Relaxed structures: Cu2MnSnSe4

In Cu2MnSnSe4, every Se atom was replaced by S or Te. Each began in the structure of Cu2MnSnSe4, and the atoms and the lattice relaxed within its symmetry.

Cu2MnSnSe4 (I-42m), spin-polarized, relaxed in r2SCAN (GPAW):
{"group": "I-42m", "cell": {"a": 5.77, "c": 11.419}, "sites": [["Cu", "4d", 0, 0.5, 0.25], ["Mn", "2a", 0, 0, 0], ["Se", "8i", 0.2467, 0.2467, 0.8643], ["Sn", "2b", 0, 0, 0.5]]}

Cu2MnSnSe4 (I-42m), spin-polarized, relaxed in RPBE (SIESTA):
{"group": "I-42m", "cell": {"a": 5.94, "c": 11.822}, "sites": [["Cu", "4d", 0, 0.5, 0.25], ["Mn", "2a", 0, 0, 0], ["Se", "8i", 0.2429, 0.2429, 0.8653], ["Sn", "2b", 0, 0, 0.5]]}

Cu2MnSnS4 (I-42m), spin-polarized, relaxed in RPBE (SIESTA):
{"group": "I-42m", "cell": {"a": 5.613, "c": 11.102}, "sites": [["Cu", "4d", 0, 0.5, 0.25], ["Mn", "2a", 0, 0, 0], ["S", "8i", 0.2448, 0.2448, 0.8666], ["Sn", "2b", 0, 0, 0.5]]}

Cu2MnSnTe4 (I-42m), spin-polarized, relaxed in RPBE (SIESTA):
{"group": "I-42m", "cell": {"a": 6.355, "c": 12.65}, "sites": [["Cu", "4d", 0, 0.5, 0.25], ["Mn", "2a", 0, 0, 0], ["Sn", "2b", 0, 0, 0.5], ["Te", "8i", 0.2409, 0.2409, 0.8634]]}

Cu2MnSnS4 (I-42m), held on the lattice of Cu2MnSnSe4, spin-polarized, relaxed in RPBE (SIESTA):
{"group": "I-42m", "cell": {"a": 5.941, "c": 11.818}, "sites": [["Cu", "4d", 0, 0.5, 0.25], ["Mn", "2a", 0, 0, 0], ["S", "8i", 0.2484, 0.2484, 0.87], ["Sn", "2b", 0, 0, 0.5]]}
